Relaxed structures: CsK2RbI2Br2

One point defect at a time was put into CsK2RbI2Br2: K vacancy (next to 4 Br and 2 I); Cs-on-K antisite (next to 2 Br and 4 I). The perfect cell has 32 atoms. Its lattice was held, and the atoms relaxed.

A neutral K vacancy (next to 4 Br and 2 I) in CsK2RbI2Br2 (I-4m2), 32-atom cell, spin-polarized, relaxed in PBE (VASP):
{"group": "I-42m", "cell": {"a": 10.346, "c": 28.623}, "sites": [["Br", "8i", 0.2264, 0.2264, 0.5096], ["Br", "8i", 0.2498, 0.2498, 0.2452], ["Cs", "8i", 0.2491, 0.2491, 0.8819], ["I", "4e", 0, 0, 0.1215], ["I", "4e", 0, 0, 0.3749], ["I", "8h", 0, 0.5, 0.1285], ["K", "2b", 0, 0, 0.5], ["K", "4d", 0, 0.5, 0.25], ["K", "8i", 0.2493, 0.2493, 0.1256], ["Rb", "4c", 0, 0.5, 0], ["Rb", "4e", 0, 0, 0.2485]]}

A neutral Cs-on-K antisite (next to 2 Br and 4 I) in CsK2RbI2Br2 (I-4m2), 32-atom cell, relaxed in PBE (VASP):
{"group": "I-42m", "cell": {"a": 10.346, "c": 28.623}, "sites": [["Br", "4e", 0, 0, 0.1247], ["Br", "4e", 0, 0, 0.3807], ["Br", "8h", 0, 0.5, 0.131], ["Cs", "2a", 0, 0, 0], ["Cs", "4c", 0, 0.5, 0], ["Cs", "4e", 0, 0, 0.252], ["I", "8i", 0.2405, 0.2405, 0.4965], ["I", "8i", 0.2499, 0.2499, 0.7529], ["K", "2b", 0, 0, 0.5], ["K", "4d", 0, 0.5, 0.25], ["K", "8i", 0.2481, 0.2481, 0.3742], ["Rb", "8i", 0.2489, 0.2489, 0.6254]]}
